Computed properties of Mg2Pt4Ag2B (I4/mmm)

This crystal was built from Mg2Pt4Pd2B (I4/mmm) by replacing Pd by Ag.

How was it computed?
r2SCAN: meta-GGA DFT (our DFT code), gave the structure
PBEsol: plane-wave DFT (our DFT code), relaxed for itself
PET-OMAD-S: machine-learned potential, relaxed for itself

Computing times, on virtual CPUs of a shared AMD EPYC server
Method | k-points | One run
r2SCAN (our DFT code) | 7×7×7 | 52 s on 1 CPU
PBEsol (our DFT code) | 7×7×7 | 31 s on 1 CPU
SCAN (GPAW) | 7×7×7 | not given
HSE06 (our DFT code) | 7×7×7 | 47 s on 8 CPUs
HISS (our DFT code) | 7×7×7 | 51 s on 8 CPUs
PET-OMAD-S | n/a | under 1 s on 1 CPU
One run is the wall time to compute the 9-atom cell from scratch, at fixed geometry with those k-points, plus any analysis of its bands, orbitals and charges, which differs between methods.

The resistivity is only the part that phonons cause in a perfect, ordered crystal, by the Boltzmann equation with harmonic phonons and no thermal expansion. In tests, half of 74 compounds measured 1.1 to 2 times r2SCAN's value, or 1.2 to 2.1 times PBEsol's, in part from their defects. A quarter measured more, carbides often several times as much, and a few about a third less than was computed. Spin-orbit coupling is left out, and can matter with Pt: in tests with Ta, W, Re, Ir and Pt, leaving it out put the resistivity 4 to 36% low. The mean over directions is the inverse of the mean conductivity, and is near a polycrystal's value.

What does the calculation predict?
Method | Formation energy (eV/atom) | Volume per atom (Å³) | Resistivity from phonons at 300 K (mean over directions), in μΩ cm | Bulk modulus (GPa)
r2SCAN | −0.518 | 15.25 | 8.3 | n/a
PBEsol | −0.496 | 15.00 | 8.0 | 166
PET-OMAD-S | −0.483 | 14.98 | n/a | 155

It has no band gap in r2SCAN. It has none in HSE06 or HISS either. VdW-DF2 in the program VASP disagrees on the volume per atom, giving 16.99 Å³.

What is known of its stability?
At 0 K, r2SCAN finds no imaginary vibration in a supercell of 72 atoms.

Where are the atoms?
The crystal is tetragonal, I4/mmm (No. 139), with a = 5.718 Å, c = 8.397 Å. Its sites are B 2a (0, 0, 0); Mg 4d (0, 1/2, 1/4); Ag 4e (0, 0, 0.266); Pt 8h (0.254, 0.254, 0).